Relaxed structures: W3S5Se

In a sheet of W3S5Se, every W atom was replaced by Nb, Mo or Re. Each began in the structure of W3S5Se, and the atoms and the in-plane lattice relaxed within its symmetry.

A sheet of Nb3S5Se, relaxed in PBEsol (GPAW):
9
Lattice="-0.6276 3.259 0 -8.1585 -3.2611 0 0 0 16.3392" pbc="T T F"
S -1.898 -0.365 6.511
S -5.027 0.722 6.526
S -7.51 -1.446 6.604
Nb -5.588 -1.076 8.098
Nb -0.062 -0.012 8.078
Nb -3.136 1.086 8.071
S -1.911 -0.368 9.634
S -4.997 0.728 9.652
Se -7.527 -1.45 9.799

A sheet of Mo3S5Se, relaxed in PBEsol (GPAW):
9
Lattice="-0.5978 3.1039 0 -7.758 -3.1036 0 0 0 16.2982" pbc="T T F"
S -7.162 -1.379 6.549
S -1.786 -0.344 6.503
S -4.78 0.689 6.509
Mo -5.353 -1.031 8.075
Mo -0.017 -0.003 8.08
Mo -2.985 1.035 8.053
S -1.814 -0.349 9.613
S -4.754 0.694 9.619
Se -7.159 -1.379 9.795

A sheet of Re3S5Se, unstable to distortion according to a learned potential, relaxed in PBEsol (GPAW):
9
Lattice="-0.5839 3.0319 0 -7.9504 -3.1033 0 0 0 16.2708" pbc="T T F"
S -4.864 0.635 6.387
S -1.932 -0.372 6.46
S -7.21 -1.389 6.745
Re -0.253 -0.049 8.034
Re -3.16 0.964 8.043
Re -5.188 -0.999 8.065
Se -7.227 -1.392 9.581
S -1.929 -0.371 9.622
S -4.831 0.642 9.74

A sheet of Re3S5Se, held on the lattice of W3S5Se, relaxed in PBEsol (GPAW):
9
Lattice="-0.5987 3.1089 0 -7.7709 -3.1086 0 0 0 16.3067" pbc="T T F"
S -4.798 0.688 6.417
S -1.897 -0.365 6.479
S -7.059 -1.359 6.757
Re -5.063 -0.975 8.086
Re -0.231 -0.044 8.053
Re -3.088 1.017 8.059
Se -7.079 -1.363 9.606
S -1.893 -0.364 9.636
S -4.762 0.695 9.75
